Relaxed structures: SrSiO3

In SrSiO3 at 10 GPa, every Si atom was replaced by Ge, Sn or Hf. Each began in the structure of SrSiO3, and the atoms and the lattice relaxed at 10 GPa within its symmetry.

SrSiO3 (Pm-3m), at 10 GPa, relaxed in BLYP (VASP):
{"group": "Pm-3m", "cell": {"a": 3.674}, "sites": [["O", "3c", 0, 0.5, 0.5], ["Si", "1b", 0.5, 0.5, 0.5], ["Sr", "1a", 0, 0, 0]]}

SrSiO3 (Pm-3m), at 10 GPa, relaxed in rSCAN (GPAW):
{"group": "Pm-3m", "cell": {"a": 3.616}, "sites": [["O", "3c", 0, 0.5, 0.5], ["Si", "1b", 0.5, 0.5, 0.5], ["Sr", "1a", 0, 0, 0]]}

SrSiO3 (Pm-3m), at 10 GPa, relaxed in TPSSh (VASP):
{"group": "Pm-3m", "cell": {"a": 3.61}, "sites": [["O", "3c", 0, 0.5, 0.5], ["Si", "1b", 0.5, 0.5, 0.5], ["Sr", "1a", 0, 0, 0]]}

SrSiO3 (Pm-3m), at 10 GPa, relaxed in vdW-DF-cx (SIESTA):
{"group": "Pm-3m", "cell": {"a": 3.63}, "sites": [["O", "3c", 0, 0.5, 0.5], ["Si", "1b", 0.5, 0.5, 0.5], ["Sr", "1a", 0, 0, 0]]}

SrGeO3 (Pm-3m), at 10 GPa, relaxed in r2SCAN (our DFT code):
{"group": "Pm-3m", "cell": {"a": 3.744}, "sites": [["Ge", "1b", 0.5, 0.5, 0.5], ["O", "3c", 0, 0.5, 0.5], ["Sr", "1a", 0, 0, 0]]}

SrGeO3 (Pm-3m), at 10 GPa, relaxed in PBEsol (our DFT code):
{"group": "Pm-3m", "cell": {"a": 3.742}, "sites": [["Ge", "1b", 0.5, 0.5, 0.5], ["O", "3c", 0, 0.5, 0.5], ["Sr", "1a", 0, 0, 0]]}

SrGeO3 (Pm-3m), at 10 GPa, relaxed in rSCAN (GPAW):
{"group": "Pm-3m", "cell": {"a": 3.746}, "sites": [["Ge", "1b", 0.5, 0.5, 0.5], ["O", "3c", 0, 0.5, 0.5], ["Sr", "1a", 0, 0, 0]]}

SrGeO3 (Pm-3m), at 10 GPa, relaxed in TPSSh (VASP):
{"group": "Pm-3m", "cell": {"a": 3.741}, "sites": [["Ge", "1b", 0.5, 0.5, 0.5], ["O", "3c", 0, 0.5, 0.5], ["Sr", "1a", 0, 0, 0]]}

SrGeO3 (Pm-3m), at 10 GPa, relaxed in HSE06 (VASP):
{"group": "Pm-3m", "cell": {"a": 3.741}, "sites": [["Ge", "1b", 0.5, 0.5, 0.5], ["O", "3c", 0, 0.5, 0.5], ["Sr", "1a", 0, 0, 0]]}

SrGeO3 (Pm-3m), at 10 GPa, relaxed in vdW-DF-cx (SIESTA):
{"group": "Pm-3m", "cell": {"a": 3.779}, "sites": [["Ge", "1b", 0.5, 0.5, 0.5], ["O", "3c", 0, 0.5, 0.5], ["Sr", "1a", 0, 0, 0]]}

SrSnO3 (Pm-3m), at 10 GPa, relaxed in rSCAN (GPAW):
{"group": "Pm-3m", "cell": {"a": 3.98}, "sites": [["O", "3c", 0, 0.5, 0.5], ["Sn", "1b", 0.5, 0.5, 0.5], ["Sr", "1a", 0, 0, 0]]}

SrSnO3 (Pm-3m), at 10 GPa, relaxed in TPSSh (VASP):
{"group": "Pm-3m", "cell": {"a": 4.004}, "sites": [["O", "3c", 0, 0.5, 0.5], ["Sn", "1b", 0.5, 0.5, 0.5], ["Sr", "1a", 0, 0, 0]]}

SrSnO3 (Pm-3m), at 10 GPa, relaxed in HSE06 (VASP):
{"group": "Pm-3m", "cell": {"a": 3.988}, "sites": [["O", "3c", 0, 0.5, 0.5], ["Sn", "1b", 0.5, 0.5, 0.5], ["Sr", "1a", 0, 0, 0]]}

SrSnO3 (Pm-3m), at 10 GPa, relaxed in vdW-DF-cx (SIESTA):
{"group": "Pm-3m", "cell": {"a": 4.022}, "sites": [["O", "3c", 0, 0.5, 0.5], ["Sn", "1b", 0.5, 0.5, 0.5], ["Sr", "1a", 0, 0, 0]]}

SrHfO3 (Pm-3m), at 10 GPa, relaxed in r2SCAN (our DFT code):
{"group": "Pm-3m", "cell": {"a": 4.048}, "sites": [["Hf", "1b", 0.5, 0.5, 0.5], ["O", "3c", 0, 0.5, 0.5], ["Sr", "1a", 0, 0, 0]]}

SrHfO3 (Pm-3m), at 10 GPa, relaxed in PBEsol (our DFT code):
{"group": "Pm-3m", "cell": {"a": 4.035}, "sites": [["Hf", "1b", 0.5, 0.5, 0.5], ["O", "3c", 0, 0.5, 0.5], ["Sr", "1a", 0, 0, 0]]}

SrHfO3 (Pm-3m), at 10 GPa, relaxed in BLYP (VASP):
{"group": "Pm-3m", "cell": {"a": 4.097}, "sites": [["Hf", "1b", 0.5, 0.5, 0.5], ["O", "3c", 0, 0.5, 0.5], ["Sr", "1a", 0, 0, 0]]}

SrHfO3 (Pm-3m), at 10 GPa, relaxed in rSCAN (GPAW):
{"group": "Pm-3m", "cell": {"a": 4.05}, "sites": [["Hf", "1b", 0.5, 0.5, 0.5], ["O", "3c", 0, 0.5, 0.5], ["Sr", "1a", 0, 0, 0]]}

SrHfO3 (Pm-3m), at 10 GPa, relaxed in TPSSh (VASP):
{"group": "Pm-3m", "cell": {"a": 4.043}, "sites": [["Hf", "1b", 0.5, 0.5, 0.5], ["O", "3c", 0, 0.5, 0.5], ["Sr", "1a", 0, 0, 0]]}

SrHfO3 (Pm-3m), at 10 GPa, relaxed in HSE06 (VASP):
{"group": "Pm-3m", "cell": {"a": 4.034}, "sites": [["Hf", "1b", 0.5, 0.5, 0.5], ["O", "3c", 0, 0.5, 0.5], ["Sr", "1a", 0, 0, 0]]}

SrHfO3 (Pm-3m), at 10 GPa, relaxed in vdW-DF-cx (SIESTA):
{"group": "Pm-3m", "cell": {"a": 4.042}, "sites": [["Hf", "1b", 0.5, 0.5, 0.5], ["O", "3c", 0, 0.5, 0.5], ["Sr", "1a", 0, 0, 0]]}
